Relaxed structures: MoAl

Films of MoAl with (100) faces were cut to different thicknesses. Each has the bulk's composition, and bare surfaces. The in-plane lattice was held at the bulk's, and all atoms relaxed.

MoAl (P4/nmm), relaxed in SOGGA (VASP):
{"group": "P4/nmm", "origin": 2, "cell": {"a": 3.191, "c": 5.879}, "sites": [["Al", "2c", 0.25, 0.25, 0.3721], ["Mo", "2c", 0.25, 0.25, 0.8837]]}

The (100) surface of MoAl (P4/nmm), 4.8 Å film, relaxed in r2SCAN (our DFT code):
6
Lattice="3.2136 0 0 0 5.8965 0 0 0 16.1995" pbc="T T F"
Al 1.607 3.596 6.394
Mo 1.607 0.701 6.618
Al 0 2.275 8.1
Mo 0 5.313 8.1
Mo 1.607 0.701 9.582
Al 1.607 3.596 9.806

The (100) surface of MoAl (P4/nmm), 4.8 Å film, relaxed in PBEsol (our DFT code):
6
Lattice="3.1989 0 0 0 5.879 0 0 0 16.1995" pbc="T T F"
Al 1.599 3.596 6.371
Mo 1.599 0.692 6.632
Al 0 2.277 8.1
Mo 0 5.28 8.1
Mo 1.599 0.692 9.567
Al 1.599 3.596 9.829

The (100) surface of MoAl (P4/nmm), 4.8 Å film, relaxed in SOGGA (VASP):
6
Lattice="3.1914 0 0 0 5.8792 0 0 0 16.1995" pbc="T T F"
Al 1.596 3.601 6.385
Mo 1.596 0.692 6.632
Al 0 2.272 8.1
Mo 0 5.276 8.1
Mo 1.596 0.692 9.567
Al 1.596 3.601 9.815

The (100) surface of MoAl (P4/nmm), 4.8 Å film, relaxed in r2SCAN+SOC (our DFT code):
6
Lattice="3.214 0 0 0 5.8959 0 0 0 16.1995" pbc="T T F"
Al 1.607 3.596 6.394
Mo 1.607 0.701 6.618
Al 0 2.274 8.1
Mo 0 5.312 8.1
Mo 1.607 0.701 9.581
Al 1.607 3.596 9.805

The (100) surface of MoAl (P4/nmm), 6.4 Å film, relaxed in r2SCAN (our DFT code):
8
Lattice="3.2136 0 0 0 5.8965 0 0 0 17.7992" pbc="T T F"
Al 1.607 3.533 6.458
Mo 1.607 0.565 6.671
Mo 0 5.164 8.024
Al 0 2.187 8.077
Al 1.607 3.71 9.722
Mo 1.607 0.733 9.775
Mo 0 5.332 11.128
Al 0 2.363 11.341

The (100) surface of MoAl (P4/nmm), 6.4 Å film, relaxed in PBEsol (our DFT code):
8
Lattice="3.1989 0 0 0 5.879 0 0 0 17.7992" pbc="T T F"
Al 1.599 3.545 6.394
Mo 1.599 0.527 6.682
Al 0 2.193 8.042
Mo 0 5.135 8.042
Mo 1.599 0.744 9.758
Al 1.599 3.686 9.757
Mo 0 5.352 11.118
Al 0 2.334 11.405

The (100) surface of MoAl (P4/nmm), 6.4 Å film, relaxed in SOGGA (VASP):
8
Lattice="3.1914 0 0 0 5.8792 0 0 0 17.7992" pbc="T T F"
Al 1.596 3.541 6.423
Mo 1.596 0.551 6.678
Mo 0 5.143 8.043
Al 0 2.188 8.065
Al 1.596 3.692 9.734
Mo 1.596 0.736 9.756
Mo 0 5.328 11.121
Al 0 2.338 11.376

The (100) surface of MoAl (P4/nmm), 6.4 Å film, relaxed in r2SCAN+SOC (our DFT code):
8
Lattice="3.214 0 0 0 5.8959 0 0 0 17.7992" pbc="T T F"
Al 1.607 3.533 6.459
Mo 1.607 0.568 6.668
Mo 0 5.164 8.024
Al 0 2.186 8.078
Al 1.607 3.71 9.721
Mo 1.607 0.731 9.776
Mo 0 5.328 11.131
Al 0 2.363 11.34

The (100) surface of MoAl (P4/nmm), 8.0 Å film, relaxed in r2SCAN (our DFT code):
10
Lattice="3.2136 0 0 0 5.8965 0 0 0 19.399" pbc="T T F"
Al 1.607 3.561 6.456
Mo 1.607 0.668 6.633
Mo 0 5.252 8.021
Al 0 2.242 8.131
Mo 1.607 0.754 9.699
Al 1.607 3.774 9.699
Al 0 2.242 11.268
Mo 0 5.252 11.378
Mo 1.607 0.668 12.766
Al 1.607 3.561 12.943

The (100) surface of MoAl (P4/nmm), 8.0 Å film, relaxed in PBEsol (our DFT code):
10
Lattice="3.1989 0 0 0 5.879 0 0 0 19.399" pbc="T T F"
Al 1.599 3.558 6.429
Mo 1.599 0.659 6.648
Mo 0 5.232 8.029
Al 0 2.238 8.122
Mo 1.599 0.749 9.699
Al 1.599 3.767 9.699
Al 0 2.238 11.277
Mo 0 5.232 11.37
Mo 1.599 0.659 12.751
Al 1.599 3.558 12.97

The (100) surface of MoAl (P4/nmm), 8.0 Å film, relaxed in SOGGA (VASP):
10
Lattice="3.1914 0 0 0 5.8792 0 0 0 19.399" pbc="T T F"
Al 1.596 3.561 6.443
Mo 1.596 0.663 6.65
Mo 0 5.23 8.035
Al 0 2.236 8.129
Mo 1.596 0.746 9.699
Al 1.596 3.767 9.699
Al 0 2.236 11.27
Mo 0 5.23 11.364
Mo 1.596 0.663 12.749
Al 1.596 3.561 12.956

The (100) surface of MoAl (P4/nmm), 8.0 Å film, relaxed in r2SCAN+SOC (our DFT code):
10
Lattice="3.214 0 0 0 5.8959 0 0 0 19.399" pbc="T T F"
Al 1.607 3.561 6.455
Mo 1.607 0.667 6.632
Mo 0 5.252 8.021
Al 0 2.242 8.13
Mo 1.607 0.755 9.699
Al 1.607 3.773 9.699
Al 0 2.242 11.269
Mo 0 5.252 11.378
Mo 1.607 0.667 12.767
Al 1.607 3.561 12.944

The (100) surface of MoAl (P4/nmm), 9.6 Å film, relaxed in r2SCAN (our DFT code):
12
Lattice="3.2136 0 0 0 5.8965 0 0 0 20.9987" pbc="T T F"
Al 1.607 3.482 6.444
Mo 1.607 0.566 6.635
Mo 0 5.182 8.013
Al 0 2.182 8.12
Mo 1.607 0.711 9.695
Al 1.607 3.708 9.736
Al 0 2.188 11.262
Mo 0 5.185 11.304
Al 1.607 3.715 12.878
Mo 1.607 0.714 12.985
Mo 0 5.33 14.364
Al 0 2.414 14.555

The (100) surface of MoAl (P4/nmm), 9.6 Å film, relaxed in PBEsol (our DFT code):
12
Lattice="3.1989 0 0 0 5.879 0 0 0 20.9987" pbc="T T F"
Al 1.599 3.48 6.425
Mo 1.599 0.561 6.655
Mo 0 5.159 8.027
Al 0 2.179 8.12
Mo 1.599 0.705 9.691
Al 1.599 3.705 9.739
Al 0 2.174 11.26
Mo 0 5.174 11.307
Al 1.599 3.7 12.879
Mo 1.599 0.72 12.972
Mo 0 5.318 14.344
Al 0 2.399 14.574

The (100) surface of MoAl (P4/nmm), 9.6 Å film, relaxed in SOGGA (VASP):
12
Lattice="3.1914 0 0 0 5.8792 0 0 0 20.9987" pbc="T T F"
Al 1.596 3.488 6.442
Mo 1.596 0.572 6.659
Mo 0 5.162 8.036
Al 0 2.18 8.129
Mo 1.596 0.705 9.693
Al 1.596 3.705 9.737
Al 0 2.174 11.261
Mo 0 5.174 11.305
Al 1.596 3.699 12.87
Mo 1.596 0.718 12.963
Mo 0 5.307 14.339
Al 0 2.392 14.556

The (100) surface of MoAl (P4/nmm), 9.6 Å film, relaxed in r2SCAN+SOC (our DFT code):
12
Lattice="3.214 0 0 0 5.8959 0 0 0 20.9987" pbc="T T F"
Al 1.607 3.483 6.448
Mo 1.607 0.57 6.636
Mo 0 5.181 8.014
Al 0 2.182 8.122
Mo 1.607 0.711 9.696
Al 1.607 3.708 9.736
Al 0 2.188 11.263
Mo 0 5.185 11.303
Al 1.607 3.714 12.877
Mo 1.607 0.715 12.984
Mo 0 5.326 14.363
Al 0 2.413 14.551
